Relaxed structures: WSi2

Films of WSi2 with (110) faces were cut to different thicknesses. Each has the bulk's composition, and bare surfaces. The in-plane lattice was held at the bulk's, and all atoms relaxed.

The (110) surface of WSi2 (I4/mmm), 15.9 Å film, relaxed in PBEsol:
21
Lattice="4.5168 0.0002 0 -2.2464 3.9185 0 0 0 26.5863" pbc="T T F"
Si 3.425 0.632 6.461
Si -1.155 3.286 6.461
W 1.135 1.959 6.615
Si 2.256 1.31 8.742
Si 0.015 2.609 8.742
W 0 0 8.798
Si 3.39 0.653 11.023
W 1.135 1.959 11.039
Si -1.12 3.266 11.023
W 0 0 13.293
Si 2.258 1.309 13.293
Si 0.012 2.61 13.293
W 1.135 1.959 15.548
Si 3.39 0.653 15.564
Si -1.12 3.266 15.564
W 0 0 17.789
Si 2.256 1.31 17.845
Si 0.015 2.609 17.845
W 1.135 1.959 19.971
Si 3.425 0.632 20.125
Si -1.155 3.286 20.125

The (110) surface of WSi2 (I4/mmm), 20.4 Å film, relaxed in PBEsol:
27
Lattice="4.5168 0.0002 0 -2.2464 3.9185 0 0 0 31.115" pbc="T T F"
Si 3.425 0.633 6.463
Si -1.155 3.286 6.463
W 1.135 1.959 6.622
Si 2.257 1.309 8.743
Si 0.013 2.609 8.743
W 0 0 8.802
Si 3.391 0.653 11.022
W 1.135 1.959 11.042
Si -1.12 3.266 11.022
W 0 0 13.297
Si 2.257 1.309 13.289
Si 0.013 2.61 13.289
Si 3.394 0.651 15.558
W 1.135 1.959 15.558
Si -1.124 3.268 15.558
W 0 0 17.818
Si 2.257 1.309 17.826
Si 0.013 2.61 17.826
Si 3.391 0.653 20.093
W 1.135 1.959 20.073
Si -1.12 3.266 20.093
W 0 0 22.313
Si 2.257 1.309 22.372
Si 0.013 2.609 22.372
W 1.135 1.959 24.493
Si 3.425 0.633 24.652
Si -1.155 3.286 24.652
